Relaxed structures: La3IrPt

Films of La3IrPt were cut with (001), (100) or (110) faces. Each has the bulk's composition, and bare surfaces. Indices refer to the conventional cell of the ordered crystal (C2/m). The in-plane lattice was held at the bulk's, and all atoms relaxed.

The (001) surface of La3IrPt (C2/m), 9.4 Å film, relaxed in r2SCAN:
10
Lattice="7.8726 0.0335 0 -1.2152 4.1687 0 0 0 19.9049" pbc="T T F"
La 5.207 3.779 6.534
La 1.518 2.704 7.071
Pt 4.2 1.224 7.618
Ir 0.66 0.192 8.171
La 6.571 1.916 9.562
La 2.781 0.811 10.343
Ir 0.82 2.501 11.734
Pt 5.153 1.502 12.287
La 6.619 4.191 12.834
La 2.93 3.116 13.371

The (001) surface of La3IrPt (C2/m), 9.4 Å film, relaxed in PBEsol:
10
Lattice="7.6918 0.001 0 -1.2044 4.1314 0 0 0 19.9049" pbc="T T F"
La 5.103 3.729 6.546
La 1.503 2.679 7.091
Pt 4.111 1.199 7.638
Ir 0.674 0.196 8.201
La 6.406 1.867 9.566
La 2.721 0.793 10.339
Ir 0.761 2.463 11.704
Pt 5.015 1.462 12.267
La 6.419 4.113 12.814
La 2.819 3.063 13.359

The (100) surface of La3IrPt (C2/m), 14.2 Å film, relaxed in r2SCAN:
20
Lattice="4.3422 0 0 0 9.8661 0 0 0 26.3377" pbc="T T F"
La 0 3.27 6.531
La 2.171 9.356 7.885
Pt 2.171 2.649 8.174
Ir 0 7.51 8.282
La 2.171 5.677 8.916
La 0 2.453 10.294
Ir 2.171 0.549 10.67
La 0 8.465 10.93
Pt 0 5.42 11
La 2.171 5.004 12.867
La 2.171 0.816 13.471
Pt 0 0.4 15.338
La 0 7.22 15.407
Ir 2.171 5.27 15.668
La 0 3.366 16.044
La 2.171 0.143 17.421
Ir 0 8.176 18.056
Pt 2.171 3.17 18.164
La 2.171 6.33 18.453
La 0 2.55 19.807

The (100) surface of La3IrPt (C2/m), 14.2 Å film, relaxed in PBEsol:
20
Lattice="4.3034 0 0 0 9.7374 0 0 0 26.3377" pbc="T T F"
La 0 2.978 6.676
La 2.152 9.128 8.009
Pt 2.152 2.458 8.349
Ir 0 7.31 8.441
La 2.152 5.472 8.921
La 0 2.378 10.435
Ir 2.152 0.488 10.726
Pt 0 5.314 10.961
La 0 8.295 11.039
La 2.152 4.947 12.84
La 2.152 0.797 13.497
La 0 7.186 15.298
Pt 0 0.429 15.377
Ir 2.152 5.256 15.612
La 0 3.365 15.902
La 2.152 0.271 17.417
Ir 0 8.171 17.896
Pt 2.152 3.286 17.989
La 2.152 6.353 18.329
La 0 2.766 19.662

The (110) surface of La3IrPt (C2/m), 8.2 Å film, relaxed in r2SCAN:
20
Lattice="9.8662 -0.0723 0 -2.0784 7.5934 0 0 0 20.061" pbc="T T F"
La -0.258 1.571 6.588
Pt 2.628 1.73 6.758
La 5.404 2.019 6.895
Ir 0.734 3.918 7.422
La 4.865 5.912 7.852
La 0.731 6.65 7.948
Ir 7.481 0.94 8.427
La 2.398 2.943 9.381
Pt 5.424 3.578 9.368
La 8.452 3.622 9.399
La 9.229 0.008 10.662
Pt 2.392 0.124 10.693
La 5.417 0.76 10.68
Ir 0.335 2.762 11.634
La 5.006 4.645 12.113
La 0.872 5.383 12.209
Ir 5.003 7.377 12.639
La 2.411 1.683 13.166
Pt 5.187 1.972 13.303
La 8.074 2.132 13.473

The (110) surface of La3IrPt (C2/m), 8.2 Å film, relaxed in PBEsol:
20
Lattice="9.7374 -0.0064 0 -2.0018 7.4267 0 0 0 20.061" pbc="T T F"
La -0.244 1.451 6.715
Pt 2.614 1.791 6.798
La 5.351 2.035 6.886
Ir 0.744 3.855 7.44
La 4.796 5.81 7.887
La 0.812 6.547 7.979
Ir 7.366 1.012 8.496
La 2.422 2.951 9.41
Pt 5.414 3.491 9.376
La 8.387 3.665 9.416
La 9.089 0.008 10.645
Pt 2.324 0.188 10.685
La 5.316 0.727 10.651
Ir 0.372 2.667 11.565
La 4.925 4.558 12.082
La 0.941 5.295 12.174
Ir 4.993 7.251 12.621
La 2.387 1.644 13.175
Pt 5.124 1.888 13.263
La 7.982 2.228 13.346
